Relaxed structures: K7NaO4

In K7NaO4, every Na atom was replaced by Cu, Rb or Ag. Each began in the structure of K7NaO4, and the atoms and the lattice relaxed within its symmetry.

K7NaO4 (Imm2), relaxed in r2SCAN (VASP):
{"group": "Imm2", "cell": {"a": 8.264, "b": 8.591, "c": 8.194}, "sites": [["K", "2a", 0, 0, 0.3105], ["K", "2b", 0, 0.5, 0.1982], ["K", "2b", 0, 0.5, 0.8232], ["K", "8e", 0.248, 0.3105, 0.4856], ["Na", "2a", 0, 0, 0.689], ["O", "2a", 0, 0, 0.9785], ["O", "2b", 0, 0.5, 0.5126], ["O", "4c", 0.2359, 0, 0.5228]]}

K7NaO4 (Imm2), relaxed in PBEsol (VASP):
{"group": "Imm2", "cell": {"a": 8.168, "b": 8.603, "c": 8.23}, "sites": [["K", "2a", 0, 0, 0.3098], ["K", "2b", 0, 0.5, 0.1971], ["K", "2b", 0, 0.5, 0.82], ["K", "8e", 0.2483, 0.3103, 0.4907], ["Na", "2a", 0, 0, 0.6879], ["O", "2a", 0, 0, 0.9781], ["O", "2b", 0, 0.5, 0.51], ["O", "4c", 0.2376, 0, 0.5173]]}

K7CuO4 (Imm2), unstable to distortion according to a learned potential, relaxed in PBEsol (VASP):
{"group": "Imm2", "cell": {"a": 7.733, "b": 8.829, "c": 7.984}, "sites": [["Cu", "2a", 0, 0, 0.6927], ["K", "2a", 0, 0, 0.3053], ["K", "2b", 0, 0.5, 0.2069], ["K", "2b", 0, 0.5, 0.8289], ["K", "8e", 0.2448, 0.3074, 0.4827], ["O", "2a", 0, 0, 0.9351], ["O", "2b", 0, 0.5, 0.5213], ["O", "4c", 0.2135, 0, 0.5396]]}

RbK7O4 (Imm2), relaxed in PBEsol (VASP):
{"group": "Imm2", "cell": {"a": 8.356, "b": 8.541, "c": 8.718}, "sites": [["K", "2a", 0, 0, 0.3121], ["K", "2b", 0, 0.5, 0.1856], ["K", "2b", 0, 0.5, 0.8077], ["K", "8e", 0.2492, 0.1888, 0.0023], ["O", "2a", 0, 0, 0.0101], ["O", "2b", 0, 0.5, 0.4962], ["O", "4c", 0.2453, 0.5, 0.9943], ["Rb", "2a", 0, 0, 0.6907]]}

K7AgO4 (Imm2), unstable to distortion according to a learned potential, relaxed in PBEsol (VASP):
{"group": "Imm2", "cell": {"a": 7.985, "b": 8.661, "c": 8.117}, "sites": [["Ag", "2a", 0, 0, 0.7043], ["K", "2a", 0, 0, 0.3084], ["K", "2b", 0, 0.5, 0.1972], ["K", "2b", 0, 0.5, 0.8176], ["K", "8e", 0.2449, 0.3076, 0.4887], ["O", "2a", 0, 0, 0.9754], ["O", "2b", 0, 0.5, 0.5087], ["O", "4c", 0.2324, 0, 0.5169]]}

K7CuO4 (Imm2), held on the lattice of K7NaO4, relaxed in r2SCAN (VASP):
{"group": "Imm2", "cell": {"a": 8.262, "b": 8.592, "c": 8.196}, "sites": [["Cu", "2a", 0, 0, 0.7044], ["K", "2a", 0, 0, 0.3273], ["K", "2b", 0, 0.5, 0.1974], ["K", "2b", 0, 0.5, 0.8128], ["K", "8e", 0.2454, 0.3094, 0.4746], ["O", "2a", 0, 0, 0.9439], ["O", "2b", 0, 0.5, 0.5094], ["O", "4c", 0.2105, 0, 0.5532]]}

K7CuO4 (Imm2), held on the lattice of K7NaO4, relaxed in PBEsol (VASP):
{"group": "Imm2", "cell": {"a": 8.168, "b": 8.604, "c": 8.23}, "sites": [["Cu", "2a", 0, 0, 0.6994], ["K", "2a", 0, 0, 0.3298], ["K", "2b", 0, 0.5, 0.198], ["K", "2b", 0, 0.5, 0.808], ["K", "8e", 0.246, 0.3094, 0.4781], ["O", "2a", 0, 0, 0.9344], ["O", "2b", 0, 0.5, 0.508], ["O", "4c", 0.2068, 0, 0.555]]}
